Relaxed structures: Mn5Co

In Mn5Co, every Co atom was replaced by Ni, Ru, Rh or Pd. Each began in the structure of Mn5Co, and the atoms and the lattice relaxed within its symmetry.

Mn5Co (Amm2), relaxed in PBEsol (VASP):
{"group": "Amm2", "cell": {"a": 3.916, "b": 2.444, "c": 12.784}, "sites": [["Co", "2b", 0.5, 0, 0.2222], ["Mn", "2a", 0, 0, 0.3345], ["Mn", "2a", 0, 0, 0.6678], ["Mn", "2a", 0, 0, 0.9999], ["Mn", "2b", 0.5, 0, 0.5585], ["Mn", "2b", 0.5, 0, 0.8901]]}

Mn5Ni (Amm2), relaxed in PBEsol (VASP):
{"group": "Amm2", "cell": {"a": 3.923, "b": 2.446, "c": 12.847}, "sites": [["Mn", "2a", 0, 0, 0.0008], ["Mn", "2a", 0, 0, 0.3338], ["Mn", "2a", 0, 0, 0.665], ["Mn", "2b", 0.5, 0, 0.108], ["Mn", "2b", 0.5, 0, 0.4421], ["Ni", "2b", 0.5, 0, 0.7773]]}

Mn5Ru (Amm2), relaxed in PBEsol (VASP):
{"group": "Amm2", "cell": {"a": 3.995, "b": 2.522, "c": 12.956}, "sites": [["Mn", "2a", 0, 0, 0.0019], ["Mn", "2a", 0, 0, 0.3398], ["Mn", "2a", 0, 0, 0.6637], ["Mn", "2b", 0.5, 0, 0.5514], ["Mn", "2b", 0.5, 0, 0.8934], ["Ru", "2b", 0.5, 0, 0.2227]]}

Mn5Rh (Amm2), relaxed in PBEsol (VASP):
{"group": "Amm2", "cell": {"a": 3.985, "b": 2.519, "c": 13.009}, "sites": [["Mn", "2a", 0, 0, 0.3379], ["Mn", "2a", 0, 0, 0.6595], ["Mn", "2a", 0, 0, 0.9991], ["Mn", "2b", 0.5, 0, 0.1059], ["Mn", "2b", 0.5, 0, 0.4472], ["Rh", "2b", 0.5, 0, 0.7774]]}

Mn5Pd (Amm2), relaxed in PBEsol (VASP):
{"group": "Amm2", "cell": {"a": 3.997, "b": 2.513, "c": 13.176}, "sites": [["Mn", "2a", 0, 0, 0.3425], ["Mn", "2a", 0, 0, 0.6575], ["Mn", "2a", 0, 0, 0.9995], ["Mn", "2b", 0.5, 0, 0.5523], ["Mn", "2b", 0.5, 0, 0.8971], ["Pd", "2b", 0.5, 0, 0.224]]}

Mn5Pd (Amm2), held on the lattice of Mn5Co, relaxed in r2SCAN (VASP):
{"group": "Amm2", "cell": {"a": 3.931, "b": 2.449, "c": 12.838}, "sites": [["Mn", "2a", 0, 0, 0.3414], ["Mn", "2a", 0, 0, 0.6585], ["Mn", "2a", 0, 0, 0.9996], ["Mn", "2b", 0.5, 0, 0.5524], ["Mn", "2b", 0.5, 0, 0.897], ["Pd", "2b", 0.5, 0, 0.224]]}

Mn5Pd (Amm2), held on the lattice of Mn5Co, relaxed in PBEsol (VASP):
{"group": "Amm2", "cell": {"a": 3.916, "b": 2.444, "c": 12.784}, "sites": [["Mn", "2a", 0, 0, 0.0002], ["Mn", "2a", 0, 0, 0.3407], ["Mn", "2a", 0, 0, 0.659], ["Mn", "2b", 0.5, 0, 0.1035], ["Mn", "2b", 0.5, 0, 0.4475], ["Pd", "2b", 0.5, 0, 0.7761]]}
